Relaxed structures: ScVO4

In ScVO4, one V atom in 6 was replaced by Ti, Sn or Hf. All runs used one cell of 36 atoms, in which the atoms and the lattice relaxed.

ScVO4 (Cmcm), relaxed in r2SCAN:
{"group": "Cmcm", "cell": {"a": 5.682, "b": 8.431, "c": 6.518}, "sites": [["O", "8f", 0, 0.2449, 0.5433], ["O", "8g", 0.24, 0.0248, 0.25], ["Sc", "4a", 0, 0, 0], ["V", "4c", 0, 0.3599, 0.75]]}

ScVO4 (Cmcm), relaxed in r2SCAN+rVV10:
{"group": "Cmcm", "cell": {"a": 5.68, "b": 8.355, "c": 6.486}, "sites": [["O", "8f", 0, 0.2471, 0.5413], ["O", "8g", 0.2399, 0.0221, 0.25], ["Sc", "4a", 0, 0, 0], ["V", "4c", 0, 0.3621, 0.75]]}

Ti substituting for V in ScVO4 (Cmcm), 1 in 6, spin-polarized, relaxed in r2SCAN:
{"group": "C2", "cell": {"a": 14.238, "b": 8.45, "c": 8.66, "beta": 115.41}, "sites": [["O", "4c", 0.0679, 0.8388, 0.4287], ["O", "4c", 0.0747, 0.8226, 0.9252], ["O", "4c", 0.0797, 0.559, 0.1587], ["O", "4c", 0.0802, 0.1095, 0.6605], ["O", "4c", 0.0864, 0.6064, 0.6704], ["O", "4c", 0.0903, 0.0622, 0.1814], ["O", "4c", 0.0983, 0.3364, 0.9027], ["O", "4c", 0.0985, 0.3304, 0.4039], ["O", "4c", 0.2366, 0.3293, 0.2659], ["O", "4c", 0.2376, 0.3377, 0.7673], ["O", "4c", 0.2475, 0.0607, 0.4964], ["O", "4c", 0.2478, 0.6054, 0.9927], ["Sc", "4c", 0.0833, 0.085, 0.4164], ["Sc", "4c", 0.0838, 0.5829, 0.9153], ["Sc", "4c", 0.2494, 0.0834, 0.2512], ["Ti", "2a", 0, 0.9443, 0], ["V", "2b", 0, 0.7234, 0.5], ["V", "4c", 0.1668, 0.4441, 0.3329], ["V", "4c", 0.1675, 0.2224, 0.8347]]}

Ti substituting for V in ScVO4 (Cmcm), 1 in 6, spin-polarized, relaxed in PBEsol:
{"group": "C2", "cell": {"a": 14.201, "b": 8.455, "c": 8.632, "beta": 115.48}, "sites": [["O", "4c", 0.0685, 0.8398, 0.4296], ["O", "4c", 0.074, 0.8212, 0.9264], ["O", "4c", 0.0796, 0.1097, 0.6603], ["O", "4c", 0.0796, 0.5574, 0.1589], ["O", "4c", 0.0865, 0.6071, 0.671], ["O", "4c", 0.0908, 0.0623, 0.1826], ["O", "4c", 0.098, 0.3385, 0.9027], ["O", "4c", 0.0985, 0.3285, 0.4047], ["O", "4c", 0.2368, 0.3388, 0.7658], ["O", "4c", 0.2369, 0.3276, 0.2662], ["O", "4c", 0.2476, 0.06, 0.4962], ["O", "4c", 0.2478, 0.6065, 0.9922], ["Sc", "4c", 0.0834, 0.0844, 0.4162], ["Sc", "4c", 0.0839, 0.5857, 0.9157], ["Sc", "4c", 0.2492, 0.0828, 0.2509], ["Ti", "2a", 0, 0.9432, 0], ["V", "2b", 0, 0.7242, 0.5], ["V", "4c", 0.1667, 0.4426, 0.333], ["V", "4c", 0.167, 0.2235, 0.8345]]}

Ti substituting for V in ScVO4 (Cmcm), 1 in 6, spin-polarized, relaxed in r2SCAN+rVV10:
{"group": "C2", "cell": {"a": 14.177, "b": 8.38, "c": 8.63, "beta": 115.22}, "sites": [["O", "4c", 0.0682, 0.837, 0.4274], ["O", "4c", 0.0756, 0.8247, 0.9241], ["O", "4c", 0.0798, 0.5615, 0.1587], ["O", "4c", 0.0803, 0.1071, 0.6604], ["O", "4c", 0.0864, 0.6038, 0.6702], ["O", "4c", 0.0901, 0.0646, 0.1811], ["O", "4c", 0.0977, 0.3343, 0.9034], ["O", "4c", 0.0979, 0.3324, 0.4047], ["O", "4c", 0.2374, 0.3312, 0.2655], ["O", "4c", 0.2386, 0.3358, 0.7672], ["O", "4c", 0.2474, 0.0634, 0.4963], ["O", "4c", 0.2477, 0.6027, 0.9926], ["Sc", "4c", 0.0833, 0.0852, 0.4163], ["Sc", "4c", 0.0837, 0.5824, 0.9151], ["Sc", "4c", 0.2494, 0.0835, 0.2514], ["Ti", "2a", 0, 0.946, 0], ["V", "2b", 0, 0.7216, 0.5], ["V", "4c", 0.1669, 0.4461, 0.3329], ["V", "4c", 0.1677, 0.2204, 0.8348]]}

Ti substituting for V in ScVO4 (Cmcm), 1 in 6, spin-polarized, relaxed in HSE06:
{"group": "C2", "cell": {"a": 14.25, "b": 8.492, "c": 8.655, "beta": 115.62}, "sites": [["O", "4c", 0.0663, 0.8407, 0.429], ["O", "4c", 0.0744, 0.8215, 0.9253], ["O", "4c", 0.0796, 0.557, 0.1585], ["O", "4c", 0.0804, 0.1125, 0.6605], ["O", "4c", 0.0864, 0.6098, 0.6704], ["O", "4c", 0.09, 0.0589, 0.1806], ["O", "4c", 0.0992, 0.3366, 0.9021], ["O", "4c", 0.0992, 0.3292, 0.402], ["O", "4c", 0.2351, 0.3282, 0.2664], ["O", "4c", 0.2367, 0.3397, 0.7693], ["O", "4c", 0.2475, 0.0576, 0.4962], ["O", "4c", 0.2475, 0.6081, 0.9929], ["Sc", "4c", 0.0836, 0.0854, 0.4168], ["Sc", "4c", 0.0837, 0.5796, 0.9149], ["Sc", "4c", 0.2498, 0.084, 0.2519], ["Ti", "2a", 0, 0.943, 0], ["V", "2b", 0, 0.7261, 0.5], ["V", "4c", 0.1666, 0.4424, 0.3326], ["V", "4c", 0.1678, 0.2242, 0.8347]]}

Sn substituting for V in ScVO4 (Cmcm), 1 in 6, spin-polarized, relaxed in r2SCAN:
{"group": "C2", "cell": {"a": 14.227, "b": 8.508, "c": 8.667, "beta": 115.16}, "sites": [["O", "4c", 0.0669, 0.8421, 0.4267], ["O", "4c", 0.0795, 0.5569, 0.1572], ["O", "4c", 0.0804, 0.1117, 0.6619], ["O", "4c", 0.0817, 0.8145, 0.9168], ["O", "4c", 0.0852, 0.6071, 0.6678], ["O", "4c", 0.0937, 0.0696, 0.1882], ["O", "4c", 0.0988, 0.332, 0.405], ["O", "4c", 0.0988, 0.3321, 0.9051], ["O", "4c", 0.2377, 0.3297, 0.2677], ["O", "4c", 0.2388, 0.3396, 0.7707], ["O", "4c", 0.248, 0.6031, 0.992], ["O", "4c", 0.2488, 0.0627, 0.4997], ["Sc", "4c", 0.0837, 0.5753, 0.9139], ["Sc", "4c", 0.0852, 0.0886, 0.4209], ["Sc", "4c", 0.248, 0.5853, 0.7439], ["Sn", "2a", 0, 0.9418, 0], ["V", "2b", 0, 0.7268, 0.5], ["V", "4c", 0.1666, 0.4441, 0.3318], ["V", "4c", 0.1692, 0.2214, 0.8366]]}

Sn substituting for V in ScVO4 (Cmcm), 1 in 6, spin-polarized, relaxed in PBEsol:
{"group": "C2", "cell": {"a": 14.188, "b": 8.506, "c": 8.637, "beta": 115.3}, "sites": [["O", "4c", 0.0672, 0.8434, 0.4266], ["O", "4c", 0.0795, 0.5566, 0.1569], ["O", "4c", 0.0801, 0.1121, 0.6613], ["O", "4c", 0.0822, 0.8128, 0.9157], ["O", "4c", 0.0853, 0.6074, 0.6677], ["O", "4c", 0.0935, 0.0702, 0.188], ["O", "4c", 0.0988, 0.331, 0.4054], ["O", "4c", 0.0988, 0.3332, 0.9052], ["O", "4c", 0.238, 0.3283, 0.2679], ["O", "4c", 0.239, 0.3407, 0.7704], ["O", "4c", 0.248, 0.6031, 0.9914], ["O", "4c", 0.2485, 0.0624, 0.4992], ["Sc", "4c", 0.0837, 0.5765, 0.9138], ["Sc", "4c", 0.0848, 0.0886, 0.4203], ["Sc", "4c", 0.2483, 0.5849, 0.7444], ["Sn", "2a", 0, 0.9385, 0], ["V", "2b", 0, 0.7278, 0.5], ["V", "4c", 0.1667, 0.4435, 0.332], ["V", "4c", 0.1692, 0.2221, 0.8368]]}

Sn substituting for V in ScVO4 (Cmcm), 1 in 6, spin-polarized, relaxed in r2SCAN+rVV10:
{"group": "C2", "cell": {"a": 14.172, "b": 8.422, "c": 8.642, "beta": 114.98}, "sites": [["O", "4c", 0.0677, 0.8399, 0.4264], ["O", "4c", 0.0795, 0.5605, 0.1571], ["O", "4c", 0.0802, 0.109, 0.6619], ["O", "4c", 0.0831, 0.8172, 0.9155], ["O", "4c", 0.0851, 0.604, 0.6679], ["O", "4c", 0.0937, 0.0713, 0.1882], ["O", "4c", 0.098, 0.3344, 0.4053], ["O", "4c", 0.0981, 0.3298, 0.9061], ["O", "4c", 0.2381, 0.3321, 0.2667], ["O", "4c", 0.2393, 0.3374, 0.7701], ["O", "4c", 0.248, 0.6002, 0.9918], ["O", "4c", 0.2489, 0.0658, 0.4997], ["Sc", "4c", 0.0838, 0.5751, 0.9137], ["Sc", "4c", 0.0852, 0.0885, 0.4208], ["Sc", "4c", 0.2481, 0.5854, 0.7439], ["Sn", "2a", 0, 0.9424, 0], ["V", "2b", 0, 0.7244, 0.5], ["V", "4c", 0.1665, 0.4467, 0.3316], ["V", "4c", 0.1691, 0.2191, 0.8368]]}

Sn substituting for V in ScVO4 (Cmcm), 1 in 6, spin-polarized, relaxed in HSE06:
{"group": "C2", "cell": {"a": 14.237, "b": 8.577, "c": 8.666, "beta": 115.31}, "sites": [["O", "4c", 0.0661, 0.8442, 0.4288], ["O", "4c", 0.079, 0.8116, 0.9206], ["O", "4c", 0.0795, 0.5512, 0.1577], ["O", "4c", 0.0805, 0.1148, 0.6625], ["O", "4c", 0.085, 0.6115, 0.6684], ["O", "4c", 0.0944, 0.0685, 0.1895], ["O", "4c", 0.0995, 0.3331, 0.9044], ["O", "4c", 0.1, 0.3296, 0.405], ["O", "4c", 0.2367, 0.3277, 0.2692], ["O", "4c", 0.237, 0.3421, 0.7718], ["O", "4c", 0.2478, 0.6071, 0.9924], ["O", "4c", 0.2493, 0.0589, 0.5001], ["Sc", "4c", 0.0836, 0.5732, 0.9144], ["Sc", "4c", 0.086, 0.0883, 0.4225], ["Sc", "4c", 0.2471, 0.5859, 0.7429], ["Sn", "2a", 0, 0.9455, 0], ["V", "2b", 0, 0.7296, 0.5], ["V", "4c", 0.1665, 0.4407, 0.3323], ["V", "4c", 0.1691, 0.224, 0.8365]]}

Hf substituting for V in ScVO4 (Cmcm), 1 in 6, spin-polarized, relaxed in r2SCAN:
{"group": "C2", "cell": {"a": 14.224, "b": 8.513, "c": 8.675, "beta": 114.97}, "sites": [["Hf", "2a", 0, 0.9436, 0], ["O", "4c", 0.0675, 0.8422, 0.4281], ["O", "4c", 0.0792, 0.5567, 0.1571], ["O", "4c", 0.0799, 0.1117, 0.6627], ["O", "4c", 0.08, 0.8119, 0.9205], ["O", "4c", 0.0851, 0.6072, 0.6674], ["O", "4c", 0.0951, 0.0684, 0.1916], ["O", "4c", 0.0983, 0.3316, 0.9058], ["O", "4c", 0.0988, 0.3322, 0.4056], ["O", "4c", 0.2376, 0.3303, 0.2673], ["O", "4c", 0.2378, 0.3399, 0.7702], ["O", "4c", 0.2489, 0.6031, 0.9919], ["O", "4c", 0.2497, 0.0634, 0.5015], ["Sc", "4c", 0.0844, 0.5764, 0.914], ["Sc", "4c", 0.086, 0.0886, 0.4223], ["Sc", "4c", 0.2477, 0.5858, 0.7427], ["V", "2b", 0, 0.7265, 0.5], ["V", "4c", 0.1662, 0.4442, 0.3315], ["V", "4c", 0.1686, 0.2214, 0.8369]]}

Hf substituting for V in ScVO4 (Cmcm), 1 in 6, spin-polarized, relaxed in PBEsol:
{"group": "C2", "cell": {"a": 14.182, "b": 8.516, "c": 8.647, "beta": 115.02}, "sites": [["Hf", "2a", 0, 0.9432, 0], ["O", "4c", 0.0681, 0.8434, 0.4287], ["O", "4c", 0.079, 0.5552, 0.1571], ["O", "4c", 0.0793, 0.1119, 0.6626], ["O", "4c", 0.0794, 0.8104, 0.9213], ["O", "4c", 0.0851, 0.6078, 0.6678], ["O", "4c", 0.0956, 0.0685, 0.1926], ["O", "4c", 0.0979, 0.3331, 0.9062], ["O", "4c", 0.0989, 0.3307, 0.4067], ["O", "4c", 0.2372, 0.3412, 0.7694], ["O", "4c", 0.238, 0.3287, 0.2677], ["O", "4c", 0.249, 0.6038, 0.9912], ["O", "4c", 0.2497, 0.063, 0.5014], ["Sc", "4c", 0.0844, 0.5783, 0.9144], ["Sc", "4c", 0.0861, 0.0882, 0.4226], ["Sc", "4c", 0.2477, 0.5852, 0.7428], ["V", "2b", 0, 0.7273, 0.5], ["V", "4c", 0.1663, 0.443, 0.3317], ["V", "4c", 0.1681, 0.2223, 0.8371]]}

Hf substituting for V in ScVO4 (Cmcm), 1 in 6, spin-polarized, relaxed in r2SCAN+rVV10:
{"group": "C2", "cell": {"a": 14.165, "b": 8.432, "c": 8.648, "beta": 114.78}, "sites": [["Hf", "2a", 0, 0.9449, 0], ["O", "4c", 0.0682, 0.8402, 0.4275], ["O", "4c", 0.0791, 0.5599, 0.157], ["O", "4c", 0.0798, 0.1091, 0.6627], ["O", "4c", 0.081, 0.8141, 0.919], ["O", "4c", 0.0849, 0.6042, 0.6674], ["O", "4c", 0.0951, 0.0704, 0.1914], ["O", "4c", 0.0976, 0.3293, 0.9067], ["O", "4c", 0.0982, 0.3346, 0.4062], ["O", "4c", 0.2383, 0.3326, 0.2667], ["O", "4c", 0.2385, 0.3379, 0.7697], ["O", "4c", 0.2488, 0.6002, 0.9917], ["O", "4c", 0.2497, 0.0665, 0.5014], ["Sc", "4c", 0.0843, 0.5759, 0.9139], ["Sc", "4c", 0.086, 0.0888, 0.4223], ["Sc", "4c", 0.2476, 0.5859, 0.7426], ["V", "2b", 0, 0.7244, 0.5], ["V", "4c", 0.1662, 0.4467, 0.3314], ["V", "4c", 0.1686, 0.2191, 0.8371]]}

Hf substituting for V in ScVO4 (Cmcm), 1 in 6, spin-polarized, relaxed in HSE06:
{"group": "C2", "cell": {"a": 14.239, "b": 8.556, "c": 8.675, "beta": 115.16}, "sites": [["Hf", "2a", 0, 0.9425, 0], ["O", "4c", 0.0662, 0.8438, 0.429], ["O", "4c", 0.079, 0.5542, 0.157], ["O", "4c", 0.0795, 0.81, 0.9208], ["O", "4c", 0.0801, 0.1145, 0.6627], ["O", "4c", 0.0851, 0.6106, 0.6675], ["O", "4c", 0.0953, 0.0659, 0.1919], ["O", "4c", 0.0989, 0.3319, 0.905], ["O", "4c", 0.0997, 0.3311, 0.4042], ["O", "4c", 0.2363, 0.3293, 0.2682], ["O", "4c", 0.2364, 0.3417, 0.7718], ["O", "4c", 0.2488, 0.606, 0.9924], ["O", "4c", 0.2499, 0.0603, 0.5016], ["Sc", "4c", 0.0843, 0.5739, 0.9139], ["Sc", "4c", 0.0864, 0.0888, 0.4229], ["Sc", "4c", 0.2473, 0.5864, 0.742], ["V", "2b", 0, 0.7288, 0.5], ["V", "4c", 0.166, 0.4425, 0.3314], ["V", "4c", 0.1686, 0.2232, 0.8369]]}
